Relaxed structures: BeZnS2

In BeZnS2, every Zn atom was replaced by Sn or Hg. Each began in the structure of BeZnS2, and the atoms and the lattice relaxed within its symmetry.

BeZnS2 (P3m1), relaxed in PBEsol (VASP):
{"group": "P3m1", "cell": {"a": 3.596, "c": 5.959}, "sites": [["Be", "1a", 0, 0, 0.5006], ["S", "1a", 0, 0, 0.8513], ["S", "1c", "2/3", "1/3", 0.3923], ["Zn", "1c", "2/3", "1/3", 0.0059]]}

BeZnS2 (P3m1), relaxed in LDA (GPAW):
{"group": "P3m1", "cell": {"a": 3.56, "c": 5.895}, "sites": [["Be", "1a", 0, 0, 0.5004], ["S", "1a", 0, 0, 0.8526], ["S", "1c", "2/3", "1/3", 0.3913], ["Zn", "1c", "2/3", "1/3", 0.0057]]}

BeZnS2 (P3m1), relaxed in r2SCAN+rVV10 (VASP):
{"group": "P3m1", "cell": {"a": 3.607, "c": 5.982}, "sites": [["Be", "1a", 0, 0, 0.5011], ["S", "1a", 0, 0, 0.8515], ["S", "1c", "2/3", "1/3", 0.3913], ["Zn", "1c", "2/3", "1/3", 0.0061]]}

BeSnS2 (P3m1), relaxed in LDA (GPAW):
{"group": "P3m1", "cell": {"a": 3.5, "c": 7.842}, "sites": [["Be", "1a", 0, 0, 0.5064], ["S", "1a", 0, 0, 0.797], ["S", "1c", "2/3", "1/3", 0.45], ["Sn", "1c", "2/3", "1/3", 0.9966]]}

BeHgS2 (P3m1), relaxed in LDA (GPAW):
{"group": "P3m1", "cell": {"a": 3.677, "c": 6.38}, "sites": [["Be", "1a", 0, 0, 0.5007], ["Hg", "1c", "2/3", "1/3", 0.0247], ["S", "1a", 0, 0, 0.8196], ["S", "1c", "2/3", "1/3", 0.405]]}

BeHgS2 (P3m1), relaxed in r2SCAN+rVV10 (VASP):
{"group": "P3m1", "cell": {"a": 3.719, "c": 6.48}, "sites": [["Be", "1a", 0, 0, 0.5023], ["Hg", "1c", "2/3", "1/3", 0.0255], ["S", "1a", 0, 0, 0.8181], ["S", "1c", "2/3", "1/3", 0.4042]]}

BeSnS2 (P3m1), held on the lattice of BeZnS2, relaxed in PBEsol (VASP):
{"group": "P3m1", "cell": {"a": 3.596, "c": 5.959}, "sites": [["Be", "1a", 0, 0, 0.4598], ["S", "1a", 0, 0, 0.7949], ["S", "1c", "2/3", "1/3", 0.4597], ["Sn", "1c", "2/3", "1/3", 0.0357]]}

BeSnS2 (P3m1), held on the lattice of BeZnS2, relaxed in LDA (GPAW):
{"group": "P3m1", "cell": {"a": 3.56, "c": 5.895}, "sites": [["Be", "1a", 0, 0, 0.458], ["S", "1a", 0, 0, 0.7951], ["S", "1c", "2/3", "1/3", 0.4602], ["Sn", "1c", "2/3", "1/3", 0.0368]]}
